Relaxed structures: GaAlAs2

The amount of Zn in GaAlAs2 was varied, by putting it in place of one Ga atom (site 1 of 2) in cells of 36 and 24 atoms. In each cell the atoms and the lattice relaxed.

GaAlAs2 (C2), relaxed in PBE (GPAW):
{"group": "C2", "cell": {"a": 12.865, "b": 5.747, "c": 8.14, "beta": 108.47}, "sites": [["Al", "2a", 0, 0.0004, 0], ["Al", "4c", 0.1669, 0.5001, 0.834], ["As", "4c", 0.001, 0.75, 0.7517], ["As", "4c", 0.1666, 0.2486, 0.0821], ["As", "4c", 0.1667, 0.2514, 0.5846], ["Ga", "2b", 0, 0.9996, 0.5], ["Ga", "4c", 0.1665, 0.4999, 0.3331]]}

Zn substituting for Ga (site 1 of 2) in GaAlAs2 (C2), 11.1% Zn, relaxed in PBE (GPAW):
36
Lattice="3.8452 -2.8808 7.7172 -2.5639 5.7399 7.7093 -6.4232 -8.6313 0.0115" pbc="T T T"
Ga -0.001 0.002 0.011
Ga -2.587 -2.859 1.293
As -0.632 -1.44 1.949
Al -5.161 -5.75 2.602
As -3.216 -4.325 3.224
Al -1.282 -0.002 3.866
As -5.771 -7.212 4.514
Al -3.828 -8.632 5.146
Al -3.87 -2.891 5.155
As -1.946 -7.175 5.788
As -1.933 -1.453 5.772
Ga -6.411 -5.744 6.444
Ga 0.001 -2.891 6.46
As -4.471 -4.33 7.064
As 1.932 -1.422 7.065
As -4.5 1.436 7.066
Zn -2.574 -5.776 7.729
Ga -2.568 -0.014 7.709
As -0.674 -4.327 8.359
As -7.066 -1.43 8.371
As -0.637 1.433 8.361
Ga -5.136 -2.903 8.981
Ga 1.304 -0.002 9.025
As -3.199 -7.185 9.646
As -3.204 -1.453 9.642
Al -1.275 -2.896 10.277
Al -1.28 2.856 10.29
As -5.776 -4.343 10.93
As 0.634 -1.455 10.947
Al -3.854 -5.79 11.574
Al -3.858 -0.035 11.578
As -1.935 -4.333 12.195
As -1.934 1.418 12.207
Al -0.013 -0.013 12.86
As 1.906 1.427 13.495
Ga -2.595 -2.886 14.131

Zn substituting for Ga (site 1 of 2) in GaAlAs2 (C2), 16.7% Zn, relaxed in PBE (GPAW):
24
Lattice="-6.4354 -2.875 0.0003 -3.8685 2.8918 -7.7014 2.5632 -5.7248 -7.6715" pbc="T T T"
Al -6.468 -2.834 -12.789
As -4.519 -1.422 -12.169
Al -2.592 -2.851 -11.513
As -7.087 -4.302 -10.883
Al -5.146 -5.712 -10.24
As -3.239 -4.278 -9.604
Ga -1.316 -5.709 -8.969
Ga -7.723 -2.833 -8.941
As 0.63 -4.277 -8.323
As -5.767 -1.427 -8.346
Ga -3.876 -8.593 -7.672
Zn -3.874 -2.851 -7.676
As -1.948 -1.435 -7.055
As -1.948 -7.15 -7.025
Ga -0.002 -2.819 -6.376
Ga -6.446 0.01 -6.439
As -4.482 -4.29 -5.767
As -4.504 1.442 -5.775
Al -2.571 0.009 -5.145
As -7.08 -1.438 -4.494
Al -5.154 -2.877 -3.851
As -3.223 -1.438 -3.232
Al -1.311 -2.868 -2.551
As 0.628 -1.442 -1.933
